Crystal record: Rb2K4Mn2O5 (P42/mnm)

The starting structure is that of Rb2K4Co2O5 (P42/mnm), with Co replaced by Mn.

Method
VASP relaxed the atoms and the lattice in PBE+U, with PBE PAW potentials (O, K_sv, Mn_pv, Rb_sv), a 520 eV cutoff, Gaussian smearing of 0.05 eV, U = 3.9 eV on Mn d and 3×3×2 k-points along the computed cell's own vectors. r2SCAN was run once at that geometry, with no U, from the same starting spins. The spins are collinear and spin–orbit coupling is left out, so no moment has an orbital part. An atom's moment is the part within a sphere round it, so the atoms' moments needn't add up to the cell's. In a test, such moments on V to Ni lay typically 0.2 to 0.4 μB from measured ordered moments. In a test, a search of spin orders like the one below ended with antiparallel spins for three in four known antiferromagnets, and with parallel ones for seven in eight ferromagnets.

Computing times, on virtual CPUs of a shared Intel Xeon server
Method | k-points | Work | Runs | Total CPU time
PBE+U (VASP) | 3×3×2 | 1 cell of 26 atoms, relaxed | 6 | 3.1 h
r2SCAN (VASP) | 3×3×2 | 1 cell of 26 atoms, fixed geometry | 1 | 61 min
A total includes any relaxation, mostly from another method's geometry, and further runs for band edges, spin states, other properties or references, whose cells and meshes can differ.

The PBE+U formation energy is against the pure elements, each relaxed by the same method but with no U on Mn. It includes the fitted corrections of Wang et al. (2021) that the Materials Project uses: −0.687 eV for each O and −1.668 eV for each Mn. In a test on known compounds, such values lay typically 0.05 eV per atom from measured enthalpies, and over 0.18 in one case of ten. It doesn't show whether the crystal is stable against other compounds.

Structure
The crystal is tetragonal (P42/mnm). Its 26-atom cell in fractional coordinates:
a, b, c = 6.925, 6.925, 12.224 Å; α, β, γ = 90°, 90°, 90°
O 0 0 0.5
O 0.5 0.5 0
O 0.2917 0.2917 0.3562
O 0.7083 0.7083 0.3562
O 0.2917 0.2917 0.6438
O 0.7917 0.2083 0.8562
O 0.2083 0.7917 0.8562
O 0.2083 0.7917 0.1438
O 0.7083 0.7083 0.6438
O 0.7917 0.2083 0.1438
K 0 0.5 0.25
K 0 0.5 0.75
K 0.5 0.5 0.7794
K 0 0 0.2794
K 0 0 0.7206
K 0.5 0.5 0.2206
K 0.5 0 0.25
K 0.5 0 0.75
Mn 0.7042 0.2958 0
Mn 0.2042 0.2042 0.5
Mn 0.7958 0.7958 0.5
Mn 0.2958 0.7042 0
Rb 0.8233 0.8233 0
Rb 0.6767 0.3233 0.5
Rb 0.3233 0.6767 0.5
Rb 0.1767 0.1767 0

Spin moments in μB, in the same order of atoms:
PBE+U: 0.00 0.00 0.02 −0.02 0.02 0.02 −0.02 −0.02 −0.02 0.02 0.00 0.00 0.00 0.00 0.00 0.00 0.00 0.00 4.40 4.40 −4.40 −4.40 0.00 0.00 0.00 0.00
r2SCAN: 0.00 0.00 0.06 −0.06 0.06 0.06 −0.06 −0.06 −0.06 0.06 0.00 0.00 0.00 0.00 0.00 0.00 0.00 0.00 4.22 4.22 −4.22 −4.22 0.00 0.00 0.00 0.00

Results
Property | Method and value
Net spin moment of the 26-atom cell | PBE+U gives 0.00 μB, r2SCAN gives 0.00 μB
Formation energy | PBE+U gives −1.524 eV/atom
Volume | PBE+U gives 22.55 Å³ per atom

In PBE+U the state given has antiparallel spins that cancel, and a gap at the computed k-points. Its spins started with sizes of 5 μB on Mn. The crystal was first relaxed from a start with parallel spins, and two other patterns of signs were then tried at that geometry. The lower lay 31 meV per atom of Mn below the first state, so it was relaxed in its turn and is the one given. The first had parallel spins, with a net moment of 19.89 μB for this cell. An order that wasn't tried may lie lower. The relaxation kept the symmetry of the atoms and their starting spins. Any distortions of under 0.02 Å were then averaged out.